Relaxed structures from a DFT study of Gd on Cu's site in Cu2O (Pn-3m)

They can include metastable forms and reference structures, such as a clean host or a free molecule. Learned potentials proposed many of the starting structures, and made any amorphous part.

A periodic cell (Cu35GdO18, charge +2), relaxed in r2SCAN:
54
Lattice="0 -4.2466 -8.4931 -8.4931 0 4.2466 -4.2466 8.4931 0" pbc="T T T"
Gd -4.233 3.5 -7.756
O -3.257 1.411 -7.501
Cu -2.182 0.216 -6.501
Cu -4.311 -2.106 -6.381
Cu -6.341 -0.018 -6.334
Cu -6.614 4.359 -6.247
Cu -4.249 1.418 -5.732
O -5.205 3.231 -5.656
O -1.199 -0.952 -5.45
O -9.455 3.289 -5.376
O -5.329 -1.101 -5.228
Cu -6.27 2.235 -4.446
Cu -4.231 4.178 -4.356
Cu -2.139 -2.072 -4.314
Cu -8.438 0.103 -4.255
Cu -10.304 2.034 -4.311
Cu -8.392 4.306 -4.257
Cu -2.171 2.058 -4.249
Cu -6.402 -2.09 -4.131
Cu -4.279 -0.166 -4.018
O -7.304 1.21 -3.29
O -7.351 5.351 -3.151
O -3.224 1.054 -3.111
O -7.399 -3.17 -3.049
Cu -6.384 0.064 -2.159
Cu -8.438 2.157 -2.184
Cu -4.326 6.314 -2.224
Cu -4.255 -2.116 -2.113
Cu -8.494 -1.993 -2.135
Cu -2.126 -0.034 -2.131
Cu -6.321 4.251 -2.079
Cu -4.256 2.139 -2.041
Cu -10.382 4.455 -1.975
O -5.404 -1.086 -1.087
O -5.343 7.366 -1.089
O -9.547 3.095 -1.048
O -5.299 3.201 -0.956
Cu -6.584 6.249 -0.238
Cu -8.589 0.013 -0.072
Cu -4.342 0 -0.032
Cu -6.413 2.109 0.043
Cu -2.173 2.202 -0.002
Cu -4.247 4.358 0.045
Cu -10.692 6.333 -0.007
Cu -8.488 4.133 0.052
O -3.279 1.121 0.988
O -11.716 5.215 1.046
O -7.522 1.021 1.054
O -7.426 5.251 1.067
Cu -6.372 -0.002 2.056
Cu -8.519 2.146 2.123
Cu -8.447 6.409 2.071
Cu -10.614 4.236 2.156
O -9.515 3.222 3.24

A periodic cell (Cu35GdO18), relaxed in r2SCAN:
54
Lattice="0 -4.2466 -8.4931 -8.4931 0 4.2466 -4.2466 8.4931 0" pbc="T T T"
O -3.175 1.098 -7.44
Cu -4.221 -2.133 -6.419
Cu -2.15 0.006 -6.384
Cu -4.235 2.077 -6.288
Cu -6.45 4.211 -6.259
O -5.224 -1.011 -5.388
O -1.137 -1.077 -5.305
O -9.56 3.24 -5.316
O -5.268 3.207 -5.257
Cu -8.528 0.018 -4.271
Cu -4.238 0.065 -4.29
Cu -8.454 4.246 -4.26
Cu -2.16 -2.139 -4.224
Cu -6.238 -2.011 -4.242
Cu -10.511 2.089 -4.234
Cu -6.341 2.145 -4.225
Cu -2.123 2.115 -4.245
Cu -4.162 4.239 -4.222
O -7.425 1.052 -3.232
O -3.236 1.122 -3.189
O -7.425 5.276 -3.153
O -7.198 -2.983 -3.021
Cu -2.249 -0.08 -2.221
Cu -6.356 0.012 -2.172
Cu -4.288 6.283 -2.212
Cu -8.459 2.072 -2.126
Cu -4.277 2.175 -2.124
Cu -6.372 4.233 -2.084
Cu -8.485 6.361 -2.131
Cu -8.399 -2.036 -2.013
Cu -10.486 4.296 -2.041
O -5.516 7.22 -1.23
O -5.301 -1.041 -1.112
O -9.505 3.109 -1.054
O -5.306 3.2 -1.02
Cu -8.566 0.007 -0.028
Cu -4.268 -0.011 -0.004
Gd -0.047 0.046 0.007
Cu -6.389 2.101 -0.036
Cu -2.265 2.203 -0.013
Cu -8.499 4.176 0.035
Cu -4.199 4.227 0.02
Cu -6.49 6.247 -0.022
Cu -10.569 6.382 -0.033
O -7.458 1.041 0.999
O -3.176 1.005 1.062
O -11.581 5.315 1.053
O -7.516 5.26 1.129
Cu -6.299 0.038 2.024
Cu -8.486 2.18 2.024
Cu -10.575 4.228 2.131
Cu -6.37 4.247 2.118
Cu -8.514 6.382 2.169
O -9.55 3.14 3.192

A periodic cell (Cu35GdO18, charge +1, atomic moments summing to 0.9 μB), relaxed in r2SCAN:
54
Lattice="0 -4.2466 -8.4931 -8.4931 0 4.2466 -4.2466 8.4931 0" pbc="T T T"
O -3.193 1.105 -7.47
Cu -4.215 -2.135 -6.411
Cu -2.156 0.033 -6.4
Cu -4.227 2.084 -6.31
Cu -6.432 4.222 -6.261
O -5.237 -1.023 -5.386
O -1.147 -1.063 -5.329
O -9.565 3.246 -5.312
O -5.245 3.218 -5.283
Cu -8.501 0.014 -4.256
Cu -4.238 0.052 -4.293
Cu -10.563 2.128 -4.251
Cu -6.325 2.154 -4.251
Cu -2.151 -2.141 -4.243
Cu -6.207 -2.013 -4.193
Cu -2.122 2.112 -4.244
Cu -4.152 4.247 -4.223
Cu -8.465 4.257 -4.246
O -7.408 1.075 -3.24
O -3.234 1.113 -3.191
O -7.404 5.274 -3.157
O -7.2 -2.992 -3.011
Cu -2.273 -0.116 -2.234
Cu -6.359 0.022 -2.167
Cu -4.3 6.255 -2.224
Cu -8.453 2.085 -2.136
Cu -4.281 2.154 -2.113
Cu -6.356 4.212 -2.098
Cu -8.477 6.358 -2.136
Cu -8.365 -1.998 -2
Cu -10.459 4.323 -2.023
O -5.5 7.22 -1.238
O -5.304 -1.045 -1.115
O -9.501 3.11 -1.049
O -5.32 3.167 -1.011
Cu -6.513 6.237 -0.071
Cu -8.572 -0.002 -0.033
Cu -4.256 -0.022 -0.016
Gd -0.097 0.095 0.015
Cu -6.403 2.082 -0.008
Cu -2.253 2.197 0.009
Cu -8.493 4.186 0.032
Cu -4.22 4.223 0.001
Cu -10.561 6.385 -0.02
O -7.484 1.026 1.026
O -3.172 0.998 1.063
O -11.562 5.302 1.066
O -7.506 5.274 1.125
Cu -8.497 2.178 2.035
Cu -6.349 0.025 2.061
Cu -10.562 4.208 2.144
Cu -6.375 4.246 2.118
Cu -8.524 6.384 2.16
O -9.537 3.128 3.223

A periodic cell (Cu79GdO40, charge +2), relaxed in r2SCAN:
120
Lattice="4.2466 8.4931 8.4931 8.4931 -4.2466 8.4931 4.2466 8.4931 -8.4931" pbc="T T T"
Cu 4.251 8.419 -4.383
Cu 6.319 6.305 -4.201
Cu 6.354 10.568 -4.23
O 5.271 9.447 -3.236
O 5.288 5.237 -3.096
Cu 6.408 4.176 -2.098
Cu 4.238 6.352 -2.074
Cu 8.467 6.351 -2.137
Cu 6.339 8.439 -2.123
Cu 8.524 10.651 -2.059
Cu 6.418 12.717 -2.097
O 3.161 3.213 -1.087
O 7.433 7.421 -1.048
O 7.508 11.739 -0.967
Cu 2.141 2.15 0.004
Cu 8.456 4.248 -0.035
Cu 4.212 4.254 0.012
Cu 6.364 6.362 0.015
Cu 10.535 6.452 0.012
Cu 8.472 8.536 -0.011
Cu 6.423 10.648 0.048
Cu 8.522 12.891 0.059
Gd 8.505 16.232 0.736
O 9.441 5.38 1.032
O 9.524 9.642 1.028
O 9.495 14.176 1.021
O 1.166 1.048 1.103
O 5.288 5.304 1.074
O 5.307 9.592 1.063
O 5.364 1.091 1.168
Cu 10.57 12.958 2.01
Cu 8.515 2.109 2.145
Cu 6.339 4.235 2.138
Cu 4.223 6.376 2.123
Cu 8.403 6.442 2.123
Cu 12.84 6.455 2.081
Cu 10.587 8.566 2.08
Cu 4.271 2.156 2.2
Cu 6.334 8.529 2.158
Cu 8.453 10.605 2.164
Cu 6.419 12.698 2.22
Cu 2.393 0.232 2.266
Cu 10.338 4.312 2.251
O 11.78 3.217 2.814
Cu 8.498 14.152 2.8
O 11.666 7.46 3.084
O 11.537 11.763 3.05
O 3.164 3.193 3.243
O 7.421 3.172 3.183
O 7.388 7.482 3.246
O 3.178 -1.123 3.257
O 7.389 11.567 3.32
Cu 10.691 2.235 4.03
Cu 8.518 4.239 4.198
Cu 10.637 6.378 4.153
Cu 12.734 8.463 4.199
Cu 10.582 10.657 4.186
Cu 12.653 12.736 4.156
Cu 4.247 -0.048 4.32
Cu 8.568 0.058 4.274
Cu 6.372 2.124 4.279
Cu 4.253 4.234 4.308
Cu 6.341 6.383 4.284
Cu 8.505 8.518 4.282
Cu 6.276 10.536 4.362
Cu 8.464 12.53 4.478
O 9.69 1.195 5.203
O 9.614 5.297 5.23
O 13.725 13.771 5.245
O 5.293 1.075 5.341
O 13.839 9.47 5.273
O 9.6 9.579 5.322
O 5.306 5.316 5.368
O 5.223 9.47 5.437
Cu 10.63 0.075 6.337
Cu 8.585 2.181 6.304
Cu 10.665 4.265 6.327
Cu 12.753 6.313 6.324
Cu 4.141 6.391 6.309
Cu 8.611 6.404 6.3
Cu 10.688 8.5 6.343
Cu 12.766 10.523 6.333
Cu 14.793 12.721 6.312
Cu 8.466 -2.091 6.42
Cu 6.37 0.025 6.399
Cu 6.404 4.268 6.409
Cu 6.434 8.476 6.394
Cu 8.504 10.613 6.394
O 7.501 3.182 7.411
O 11.675 3.21 7.437
O 11.758 7.432 7.395
O 7.604 7.482 7.402
O 11.725 11.583 7.416
O 15.825 11.681 7.427
O 7.428 -1.021 7.485
Cu 14.624 10.499 8.263
Cu 6.713 6.219 8.429
Cu 8.501 0.045 8.532
Cu 10.614 2.15 8.509
Cu 6.387 2.167 8.468
Cu 8.525 4.285 8.472
Cu 12.746 4.279 8.489
Cu 10.673 6.403 8.466
Cu 12.787 8.448 8.538
Cu 8.605 8.537 8.532
Cu 10.658 10.592 8.537
O 9.579 5.371 9.522
O 9.56 1.105 9.598
O 13.849 9.504 9.623
Cu 8.422 2.179 10.575
Cu 10.612 4.281 10.588
Cu 8.505 6.383 10.625
Cu 10.607 0.021 10.662
Cu 12.76 6.383 10.668
Cu 10.68 8.505 10.702
O 11.639 3.195 11.659
O 11.73 7.437 11.775
Cu 10.601 2.094 12.704
Cu 12.675 4.214 12.79
Cu 10.612 6.357 12.762

A periodic cell (Cu35GdO18, charge +2), relaxed in HSE06:
54
Lattice="0 -4.2466 -8.4931 -8.4931 0 4.2466 -4.2466 8.4931 0" pbc="T T T"
Gd -4.233 3.494 -7.752
O -3.243 1.376 -7.505
Cu -2.16 0.187 -6.504
Cu -4.302 -2.076 -6.387
Cu -6.371 -0.03 -6.332
Cu -6.589 4.349 -6.312
Cu -4.251 1.456 -5.748
O -5.225 3.243 -5.626
O -1.173 -0.959 -5.431
O -9.443 3.285 -5.378
O -5.32 -1.067 -5.235
Cu -6.298 2.254 -4.416
Cu -4.245 4.222 -4.354
Cu -2.134 -2.065 -4.305
Cu -8.43 0.078 -4.256
Cu -10.348 2.069 -4.329
Cu -8.412 4.313 -4.25
Cu -6.393 -2.118 -4.173
Cu -2.149 2.078 -4.218
Cu -4.276 -0.138 -4.039
O -7.322 1.192 -3.286
O -7.358 5.353 -3.161
O -7.39 -3.178 -3.062
O -3.229 1.064 -3.123
Cu -6.386 0.057 -2.157
Cu -8.429 2.145 -2.169
Cu -4.313 6.326 -2.197
Cu -8.497 -2.022 -2.13
Cu -2.136 -0.015 -2.109
Cu -4.275 2.15 -2.06
Cu -6.331 4.246 -2.099
Cu -8.502 6.366 -2.119
Cu -10.418 4.397 -1.985
O -5.39 -1.09 -1.098
O -5.359 7.361 -1.075
O -9.54 3.089 -1.044
O -5.312 3.206 -0.973
Cu -6.563 6.247 -0.187
Cu -8.57 0.013 -0.053
Cu -4.338 0.007 -0.05
Cu -6.409 2.108 0.036
Cu -2.152 2.184 0.002
Cu -8.493 4.144 0.041
Cu -4.247 4.355 0.019
Cu -10.669 6.341 -0.001
O -3.289 1.13 0.983
O -11.709 5.237 1.049
O -7.505 1.025 1.067
O -7.439 5.241 1.072
Cu -6.373 0.008 2.087
Cu -10.612 4.232 2.141
Cu -8.455 6.396 2.065
Cu -8.512 2.114 2.157
O -9.521 3.221 3.237

A periodic cell (Cu35GdO18, charge +1, net moment 1 μB), relaxed in HSE06:
54
Lattice="0 -4.2466 -8.4931 -8.4931 0 4.2466 -4.2466 8.4931 0" pbc="T T T"
O -3.187 1.101 -7.468
Cu -4.216 -2.139 -6.413
Cu -2.152 0.024 -6.403
Cu -4.23 2.101 -6.326
Cu -6.425 4.222 -6.267
O -5.236 -1.024 -5.389
O -1.143 -1.058 -5.324
O -9.561 3.243 -5.31
O -5.255 3.212 -5.27
Cu -2.148 -2.146 -4.251
Cu -8.499 0.007 -4.256
Cu -4.239 0.051 -4.295
Cu -10.573 2.133 -4.256
Cu -6.218 -2.017 -4.206
Cu -6.334 2.149 -4.241
Cu -2.121 2.111 -4.245
Cu -8.465 4.253 -4.243
Cu -4.164 4.25 -4.22
O -7.412 1.067 -3.234
O -3.232 1.111 -3.196
O -7.406 5.279 -3.161
O -7.204 -2.994 -3.009
Cu -2.26 -0.106 -2.238
Cu -6.361 0.023 -2.158
Cu -4.288 6.263 -2.218
Cu -8.455 2.085 -2.139
Cu -4.272 2.146 -2.113
Cu -6.356 4.213 -2.103
Cu -8.479 6.359 -2.132
Cu -8.381 -2.006 -2.007
Cu -10.471 4.304 -2.028
O -5.496 7.224 -1.238
O -5.304 -1.047 -1.109
O -9.499 3.107 -1.047
O -5.311 3.172 -1.019
Cu -6.502 6.245 -0.059
Cu -8.557 -0.007 -0.033
Cu -4.259 -0.017 -0.016
Gd -0.111 0.1 0.017
Cu -6.391 2.089 -0.015
Cu -2.245 2.194 0.011
Cu -8.494 4.187 0.035
Cu -4.226 4.234 0.003
Cu -10.563 6.385 -0.012
O -7.471 1.034 1.017
O -3.173 1 1.061
O -11.567 5.299 1.064
O -7.506 5.275 1.124
Cu -8.496 2.168 2.047
Cu -6.353 0.02 2.067
Cu -10.568 4.215 2.149
Cu -6.374 4.249 2.117
Cu -8.522 6.385 2.159
O -9.543 3.133 3.222

A periodic cell (Cu35GdO18), relaxed in HSE06:
54
Lattice="0 -4.2466 -8.4931 -8.4931 0 4.2466 -4.2466 8.4931 0" pbc="T T T"
O -3.168 1.082 -7.433
Cu -4.223 -2.136 -6.416
Cu -2.144 -0.004 -6.384
Cu -4.235 2.082 -6.291
Cu -6.447 4.207 -6.25
O -5.224 -1.01 -5.388
O -1.139 -1.074 -5.295
O -9.55 3.235 -5.321
O -5.276 3.194 -5.228
Cu -6.246 -2.021 -4.251
Cu -8.52 0.008 -4.269
Cu -4.238 0.061 -4.289
Cu -8.46 4.243 -4.252
Cu -2.159 -2.147 -4.229
Cu -10.518 2.084 -4.243
Cu -6.352 2.135 -4.211
Cu -2.122 2.115 -4.246
Cu -4.172 4.245 -4.216
O -7.429 1.042 -3.223
O -3.236 1.122 -3.193
O -7.427 5.279 -3.154
O -7.201 -2.978 -3.011
Cu -2.241 -0.066 -2.219
Cu -6.362 0.011 -2.159
Cu -4.276 6.287 -2.214
Cu -8.462 2.072 -2.133
Cu -4.27 2.17 -2.118
Cu -6.365 4.234 -2.097
Cu -8.487 6.364 -2.129
Cu -8.416 -2.036 -2.014
Cu -10.496 4.282 -2.045
O -5.513 7.216 -1.241
O -5.3 -1.04 -1.107
O -9.502 3.108 -1.054
O -5.299 3.208 -1.03
Cu -8.553 0 -0.033
Cu -4.267 -0.007 -0.006
Gd -0.051 0.048 0.007
Cu -6.377 2.11 -0.047
Cu -2.262 2.208 -0.005
Cu -8.498 4.18 0.031
Cu -4.207 4.239 0.017
Cu -6.483 6.259 -0.012
Cu -10.567 6.389 -0.027
O -7.449 1.052 0.973
O -11.58 5.314 1.045
O -3.182 1.006 1.067
O -7.514 5.257 1.125
Cu -6.306 0.036 2.021
Cu -8.486 2.177 2.027
Cu -10.579 4.239 2.132
Cu -6.37 4.248 2.117
Cu -8.51 6.38 2.161
O -9.556 3.155 3.187

A periodic cell (Cu35GdO18, charge +1, net moment 1 μB), relaxed in HSE06:
54
Lattice="0 -4.2466 -8.4931 -8.4931 0 4.2466 -4.2466 8.4931 0" pbc="T T T"
Gd -4.231 3.454 -7.724
O -3.206 1.393 -7.549
Cu -2.166 0.194 -6.485
Cu -4.327 -2.071 -6.38
Cu -6.357 -0.038 -6.314
Cu -6.59 4.398 -6.35
Cu -4.248 1.443 -5.746
O -5.251 3.291 -5.65
O -1.172 -0.973 -5.42
O -9.401 3.31 -5.414
O -5.344 -1.118 -5.192
Cu -10.312 2.091 -4.359
Cu -6.27 2.231 -4.418
Cu -4.242 4.206 -4.356
Cu -2.135 -2.073 -4.294
Cu -8.388 4.319 -4.261
Cu -6.413 -2.158 -4.154
Cu -8.43 0.081 -4.245
Cu -2.164 2.061 -4.207
Cu -4.281 -0.156 -4.001
O -7.325 1.189 -3.273
O -3.216 1.048 -3.062
O -7.361 5.353 -3.147
O -7.408 -3.203 -3.041
Cu -8.437 2.139 -2.164
Cu -4.293 6.318 -2.196
Cu -8.508 -2.038 -2.12
Cu -6.396 0.049 -2.147
Cu -2.119 -0.017 -2.071
Cu -6.33 4.241 -2.101
Cu -8.507 6.364 -2.109
Cu -4.277 2.147 -2.042
Cu -10.405 4.397 -1.978
O -5.399 -1.099 -1.088
O -5.337 7.347 -1.071
O -9.537 3.083 -1.031
O -5.317 3.21 -0.965
Cu -6.57 6.245 -0.197
Cu -4.35 0.013 -0.057
Cu -8.574 0 -0.049
Cu -6.415 2.108 0.036
Cu -2.155 2.2 -0.002
Cu -8.495 4.136 0.043
Cu -4.256 4.361 0.037
Cu -10.675 6.333 0.01
O -3.326 1.167 0.959
O -7.512 1.02 1.062
O -11.704 5.218 1.054
O -7.435 5.223 1.062
Cu -8.431 6.4 2.045
Cu -6.363 0.014 2.073
Cu -8.508 2.111 2.156
Cu -10.601 4.228 2.151
O -9.503 3.219 3.24

A periodic cell (Cu35GdO18, charge +2), relaxed in DD-RSH-CAM:
54
Lattice="0 -4.2466 -8.4931 -8.4931 0 4.2466 -4.2466 8.4931 0" pbc="T T T"
Gd -4.242 3.472 -7.73
O -3.244 1.375 -7.509
Cu -2.154 0.181 -6.504
Cu -4.303 -2.063 -6.389
Cu -6.38 -0.034 -6.325
Cu -6.587 4.353 -6.326
Cu -4.253 1.45 -5.738
O -5.233 3.248 -5.628
O -1.154 -0.955 -5.423
O -9.445 3.285 -5.377
O -5.318 -1.059 -5.231
Cu -6.312 2.256 -4.41
Cu -4.247 4.234 -4.36
Cu -2.122 -2.057 -4.304
Cu -8.439 0.067 -4.259
Cu -10.364 2.077 -4.339
Cu -8.416 4.317 -4.255
Cu -6.392 -2.129 -4.183
Cu -2.141 2.075 -4.212
Cu -4.269 -0.137 -4.038
O -7.334 1.18 -3.287
O -7.359 5.358 -3.174
O -7.386 -3.192 -3.061
O -3.223 1.06 -3.124
Cu -6.384 0.055 -2.16
Cu -8.43 2.134 -2.162
Cu -4.309 6.327 -2.198
Cu -4.248 -2.125 -2.125
Cu -8.488 -2.025 -2.128
Cu -2.13 -0.01 -2.095
Cu -4.278 2.149 -2.071
Cu -6.338 4.245 -2.116
Cu -10.41 4.39 -1.983
O -5.377 -1.087 -1.105
O -5.361 7.349 -1.064
O -9.536 3.085 -1.039
O -5.317 3.209 -0.991
Cu -6.567 6.237 -0.176
Cu -4.336 0.017 -0.056
Cu -8.558 0.023 -0.044
Cu -6.407 2.115 0.034
Cu -2.157 2.183 0.003
Cu -8.496 4.139 0.046
Cu -4.249 4.356 0.004
Cu -10.659 6.352 -0.005
O -3.294 1.136 0.986
O -11.703 5.249 1.039
O -7.498 1.036 1.079
O -7.447 5.234 1.079
Cu -6.372 0.016 2.096
Cu -10.618 4.233 2.132
Cu -8.46 6.395 2.068
Cu -8.515 2.11 2.17
O -9.534 3.218 3.234

A periodic cell (Cu35GdO18, charge +1, net moment 1 μB), relaxed in DD-RSH-CAM:
54
Lattice="0 -4.2466 -8.4931 -8.4931 0 4.2466 -4.2466 8.4931 0" pbc="T T T"
O -3.176 1.089 -7.435
Cu -4.214 -2.119 -6.411
Cu -2.139 0.022 -6.354
Cu -4.249 2.103 -6.334
Cu -6.403 4.216 -6.31
O -5.242 -1.021 -5.385
O -1.111 -1.042 -5.272
O -9.586 3.211 -5.318
O -5.312 3.172 -5.277
Cu -8.484 -0.03 -4.256
Cu -4.244 0.043 -4.285
Cu -4.203 4.226 -4.254
Cu -2.157 -2.131 -4.238
Cu -6.243 -2.017 -4.213
Cu -10.596 2.129 -4.242
Cu -6.368 2.096 -4.233
Cu -8.509 4.244 -4.242
O -7.43 1.029 -3.195
O -3.233 1.115 -3.208
O -7.442 5.286 -3.182
O -7.222 -2.986 -2.998
Cu -2.235 -0.077 -2.239
Cu -4.285 6.273 -2.231
Cu -6.338 0.01 -2.132
Cu -8.459 2.073 -2.119
Cu -4.266 2.16 -2.134
Cu -6.381 4.23 -2.122
Cu -8.483 6.361 -2.131
Cu -8.404 -2.012 -1.998
Cu -10.5 4.282 -2.037
O -5.493 7.231 -1.249
O -5.276 -1.051 -1.081
O -5.291 3.21 -1.058
O -9.498 3.112 -1.045
Cu -8.523 0.024 0.006
Cu -4.223 -0.007 -0.011
Gd -0.04 0.043 0.006
Cu -10.612 2.115 -0.003
Cu -6.356 2.148 -0.018
Cu -2.186 2.152 -0.007
Cu -8.492 4.199 0.024
Cu -4.248 4.274 0.007
Cu -6.479 6.253 -0.047
Cu -10.562 6.372 -0.02
O -7.419 1.082 1.03
O -11.609 5.291 1.019
O -3.154 1.031 1.07
O -7.5 5.271 1.121
Cu -6.355 0.03 2.083
Cu -8.487 2.163 2.068
Cu -10.588 4.224 2.103
Cu -6.37 4.25 2.115
Cu -8.528 6.364 2.158
O -9.563 3.151 3.19

A periodic cell (Cu35GdO18), relaxed in DD-RSH-CAM:
54
Lattice="0 -4.2466 -8.4931 -8.4931 0 4.2466 -4.2466 8.4931 0" pbc="T T T"
O -3.171 1.081 -7.434
Cu -4.223 -2.134 -6.415
Cu -2.144 -0.002 -6.381
Cu -4.234 2.079 -6.293
Cu -6.446 4.211 -6.254
O -5.225 -1.009 -5.388
O -1.136 -1.069 -5.289
O -9.546 3.233 -5.319
O -5.275 3.192 -5.239
Cu -8.512 0.005 -4.267
Cu -4.239 0.058 -4.287
Cu -2.158 -2.145 -4.229
Cu -6.241 -2.018 -4.242
Cu -10.524 2.087 -4.243
Cu -6.351 2.134 -4.215
Cu -2.122 2.116 -4.246
Cu -8.463 4.244 -4.247
Cu -4.176 4.242 -4.223
O -7.426 1.043 -3.219
O -3.239 1.123 -3.197
O -7.429 5.282 -3.154
O -7.212 -2.988 -3.018
Cu -2.246 -0.068 -2.22
Cu -6.36 0.01 -2.157
Cu -4.278 6.285 -2.216
Cu -8.46 2.074 -2.131
Cu -4.272 2.168 -2.121
Cu -6.367 4.235 -2.1
Cu -8.488 6.364 -2.129
Cu -8.416 -2.033 -2.013
Cu -10.492 4.284 -2.044
O -5.504 7.227 -1.233
O -5.299 -1.044 -1.107
O -9.498 3.108 -1.051
O -5.301 3.207 -1.034
Cu -8.55 0.002 -0.027
Cu -4.265 -0.008 -0.01
Gd -0.054 0.051 0.007
Cu -6.376 2.112 -0.043
Cu -2.254 2.204 -0.005
Cu -8.497 4.183 0.03
Cu -4.216 4.243 0.016
Cu -6.487 6.255 -0.02
Cu -10.567 6.386 -0.026
O -7.448 1.054 0.983
O -11.584 5.309 1.04
O -3.185 1.007 1.066
O -7.513 5.256 1.126
Cu -6.307 0.032 2.025
Cu -8.487 2.179 2.027
Cu -10.578 4.239 2.129
Cu -6.369 4.248 2.117
Cu -8.51 6.377 2.16
O -9.553 3.156 3.186

A periodic cell (Cu35GdO18, charge +1, net moment 1 μB), relaxed in DD-RSH-CAM:
54
Lattice="0 -4.2466 -8.4931 -8.4931 0 4.2466 -4.2466 8.4931 0" pbc="T T T"
Gd -4.239 3.45 -7.723
O -3.207 1.42 -7.588
Cu -2.176 0.186 -6.496
Cu -4.33 -2.059 -6.364
Cu -6.588 4.425 -6.386
Cu -6.362 -0.051 -6.284
Cu -4.25 1.467 -5.76
O -5.269 3.327 -5.684
O -1.155 -0.97 -5.403
O -9.375 3.305 -5.435
O -5.349 -1.122 -5.17
Cu -10.336 2.118 -4.4
Cu -6.284 2.243 -4.409
Cu -4.255 4.226 -4.376
Cu -2.129 -2.06 -4.281
Cu -8.398 4.325 -4.27
Cu -6.412 -2.186 -4.156
Cu -8.44 0.067 -4.24
Cu -2.162 2.046 -4.179
Cu -4.274 -0.124 -4.025
O -7.358 1.179 -3.257
O -7.369 5.35 -3.157
O -7.397 -3.204 -3.02
O -3.208 1.035 -3.038
Cu -4.291 6.31 -2.213
Cu -8.503 -2.03 -2.113
Cu -6.397 0.044 -2.148
Cu -8.446 2.125 -2.136
Cu -6.345 4.228 -2.12
Cu -8.5 6.368 -2.117
Cu -2.112 -0.022 -2.044
Cu -4.274 2.149 -2.044
Cu -10.395 4.377 -1.967
O -5.379 -1.095 -1.092
O -5.344 7.313 -1.072
O -9.542 3.064 -1.003
O -5.324 3.212 -0.988
Cu -6.567 6.21 -0.186
Cu -4.334 0.024 -0.07
Cu -8.575 0.011 -0.025
Cu -6.417 2.121 0.04
Cu -2.164 2.207 -0.005
Cu -4.248 4.369 0.007
Cu -10.65 6.336 0.005
Cu -8.493 4.113 0.063
O -3.345 1.197 0.957
O -11.695 5.226 1.035
O -7.499 1.022 1.079
O -7.427 5.191 1.078
Cu -8.416 6.374 2.049
Cu -6.349 0.027 2.092
Cu -10.6 4.221 2.125
Cu -8.504 2.101 2.176
O -9.514 3.218 3.238
